Relaxed structures: MgSe

One point defect at a time was put into MgSe: Mg vacancy; Se vacancy; Cu interstitial. The perfect cell has 54 atoms. Its lattice was held, and the atoms relaxed.

A neutral Mg vacancy in MgSe (Fm-3m), 54-atom cell, spin-polarized, relaxed in r2SCAN (VASP):
{"group": "Fm-3m", "cell": {"a": 16.393}, "sites": [["Mg", "24e", 0, 0, 0.333], ["Mg", "32f", 0.1663, 0.1663, 0.3337], ["Mg", "48h", 0, 0.1639, 0.1639], ["Se", "4b", 0, 0, 0.5], ["Se", "24e", 0, 0, 0.1708], ["Se", "32f", 0.167, 0.167, 0.167], ["Se", "48i", 0, 0.1674, 0.3326]]}

A neutral Mg vacancy in MgSe (Fm-3m), 54-atom cell, spin-polarized, relaxed in PBE (VASP):
{"group": "Fm-3m", "cell": {"a": 16.513}, "sites": [["Mg", "24e", 0, 0, 0.3329], ["Mg", "32f", 0.1663, 0.1663, 0.3337], ["Mg", "48h", 0, 0.1639, 0.1639], ["Se", "4b", 0, 0, 0.5], ["Se", "24e", 0, 0, 0.1712], ["Se", "32f", 0.167, 0.167, 0.167], ["Se", "48i", 0, 0.1676, 0.3324]]}

A neutral Se vacancy in MgSe (Fm-3m), 54-atom cell, relaxed in r2SCAN (VASP):
{"group": "Fm-3m", "cell": {"a": 16.393}, "sites": [["Mg", "4a", 0, 0, 0], ["Mg", "24e", 0, 0, 0.3391], ["Mg", "32f", 0.1667, 0.1667, 0.3333], ["Mg", "48h", 0, 0.1659, 0.1659], ["Se", "24e", 0, 0, 0.1674], ["Se", "32f", 0.1667, 0.1667, 0.1667], ["Se", "48i", 0, 0.1659, 0.3341]]}

A neutral Se vacancy in MgSe (Fm-3m), 54-atom cell, relaxed in PBE (VASP):
{"group": "Fm-3m", "cell": {"a": 16.513}, "sites": [["Mg", "4a", 0, 0, 0], ["Mg", "24e", 0, 0, 0.3379], ["Mg", "32f", 0.1667, 0.1667, 0.3333], ["Mg", "48h", 0, 0.166, 0.166], ["Se", "24e", 0, 0, 0.1674], ["Se", "32f", 0.1667, 0.1667, 0.1667], ["Se", "48i", 0, 0.1659, 0.3341]]}

A neutral Cu interstitial in MgSe (Fm-3m), 54-atom cell, relaxed in r2SCAN (VASP):
{"group": "F-43m", "cell": {"a": 16.393}, "sites": [["Cu", "4a", 0, 0, 0], ["Mg", "4d", 0.25, 0.25, 0.75], ["Mg", "16e", 0.0825, 0.0825, 0.4175], ["Mg", "16e", 0.0921, 0.0921, 0.0921], ["Mg", "24g", 0.083, 0.25, 0.25], ["Mg", "48h", 0.0836, 0.0836, 0.749], ["Se", "4c", 0.25, 0.25, 0.25], ["Se", "16e", 0.0832, 0.0832, 0.5832], ["Se", "16e", 0.0852, 0.0852, 0.9148], ["Se", "24g", 0.0833, 0.25, 0.75], ["Se", "48h", 0.0833, 0.0833, 0.2517]]}

A neutral Cu interstitial in MgSe (Fm-3m), 54-atom cell, relaxed in PBE (VASP):
{"group": "F-43m", "cell": {"a": 16.513}, "sites": [["Cu", "4a", 0, 0, 0], ["Mg", "4d", 0.25, 0.25, 0.75], ["Mg", "16e", 0.0825, 0.0825, 0.4175], ["Mg", "16e", 0.0923, 0.0923, 0.0923], ["Mg", "24g", 0.0831, 0.25, 0.25], ["Mg", "48h", 0.0835, 0.0835, 0.7489], ["Se", "4c", 0.25, 0.25, 0.25], ["Se", "16e", 0.0832, 0.0832, 0.5832], ["Se", "16e", 0.0854, 0.0854, 0.9146], ["Se", "24g", 0.0833, 0.25, 0.75], ["Se", "48h", 0.0833, 0.0833, 0.2518]]}
